W2Ni6Mg3Zn (I4mm)

This crystal was derived from WNi3Zn2 (P4/mmm) by replacing 75% of the Zn by Mg in an ordered pattern.

Method
The geometry is from r2SCAN (our DFT code, 500 eV cutoff) under symmetry constraints. Values from PBEsol (our DFT code) and the machine-learned potential MACE-MPA-0 follow a separate relaxation.

Computing times, on virtual CPUs of a shared AMD EPYC server
Method | k-points | One run
r2SCAN (our DFT code) | 8×8×8 | 2.1 min on 1 CPU
r2SCAN (VASP) | 8×8×8 | not given
PBEsol (our DFT code) | 8×8×8 | 90 s on 1 CPU
MS-B86bl (VASP) | 8×8×8 | not given
MACE-MPA-0 | n/a | under 1 s on 1 CPU
One run is the wall time to compute the 12-atom cell from scratch, at fixed geometry with those k-points, plus any analysis of its bands, orbitals and charges, which differs between methods.

The properties listed below are for a state with no moment on Ni. The density of states is a broadened average over interpolated bands, and can be 20% or more from the value at the Fermi level itself. The k-mesh alone can make changes of about 3% in the density of states, so its trend here is hardly resolved.

Properties
Property | r2SCAN | PBEsol | MACE-MPA-0
Formation energy (eV/atom) | −0.054 | −0.098 | −0.094
Volume per atom (Å³) | 13.01 | 12.91 | 13.48
Bulk modulus (GPa) | n/a | 150 | 117
Density of states within 0.4 eV of E_F (states/eV per atom) | 0.52 | 0.54 | n/a
Shear modulus (GPa) | n/a | 77 | 57
Debye temperature from elasticity (K) | n/a | 408 | 355

It has no band gap in r2SCAN, and the states at the Fermi level are mainly Ni d and W d.

Stability
At 0 K, r2SCAN finds no imaginary vibration at the zone centre. Its r2SCAN energy of mixing from WNi3Zn2 and WNi3Mg2 in the P4/mmm structure is −8 meV/atom.

Structure
Tetragonal, I4mm (No. 107), with a = 3.831 Å, c = 21.270 Å
Ni 4b (0, 1/2, 0.2542), 4b (0, 1/2, 0.0808), 4b (0, 1/2, 0.4148)
Mg 2a (0, 0, 0.1689), 2a (0, 0, 0.6692), 2a (0, 0, 0.8332)
Zn 2a (0, 0, 0.3323)
W 2a (0, 0, 0.9987), 2a (0, 0, 0.4982)